Relaxed structures: Pt3NiSiGe3

In Pt3NiSiGe3, every Ni atom was replaced by Co, Ru or Pd. Each began in the structure of Pt3NiSiGe3, and the atoms and the lattice relaxed within its symmetry.

Pt3CoSiGe3 (Pm), relaxed in PBEsol:
{"group": "Pm", "cell": {"a": 5.49, "b": 3.604, "c": 6.033, "beta": 90.2}, "sites": [["Co", "1b", 0.495, 0.5, 0.6996], ["Ge", "1a", 0.2052, 0, 0.6015], ["Ge", "1a", 0.6679, 0, 0.8986], ["Ge", "1b", 0.8087, 0.5, 0.4252], ["Pt", "1a", 0.002, 0, 0.188], ["Pt", "1a", 0.4965, 0, 0.303], ["Pt", "1b", 0.9991, 0.5, 0.8115], ["Si", "1b", 0.3256, 0.5, 0.0726]]}

Pt3PdSiGe3 (Pm), relaxed in PBEsol:
{"group": "Pm", "cell": {"a": 5.694, "b": 3.644, "c": 6.089, "beta": 90.17}, "sites": [["Ge", "1a", 0.1824, 0, 0.5874], ["Ge", "1a", 0.6852, 0, 0.9144], ["Ge", "1b", 0.8142, 0.5, 0.4142], ["Pd", "1b", 0.496, 0.5, 0.6934], ["Pt", "1a", 0.0089, 0, 0.188], ["Pt", "1a", 0.4946, 0, 0.301], ["Pt", "1b", 0.0049, 0.5, 0.8152], ["Si", "1b", 0.3138, 0.5, 0.0865]]}

Pt3PdSiGe3 (Pm), held on the lattice of Pt3NiSiGe3, relaxed in PBEsol:
{"group": "Pm", "cell": {"a": 5.554, "b": 3.614, "c": 6.031, "beta": 90.21}, "sites": [["Ge", "1a", 0.1798, 0, 0.588], ["Ge", "1a", 0.6797, 0, 0.9137], ["Ge", "1b", 0.8182, 0.5, 0.4143], ["Pd", "1b", 0.4934, 0.5, 0.691], ["Pt", "1a", 0.011, 0, 0.186], ["Pt", "1a", 0.4992, 0, 0.3044], ["Pt", "1b", 0.0009, 0.5, 0.8164], ["Si", "1b", 0.3178, 0.5, 0.0862]]}
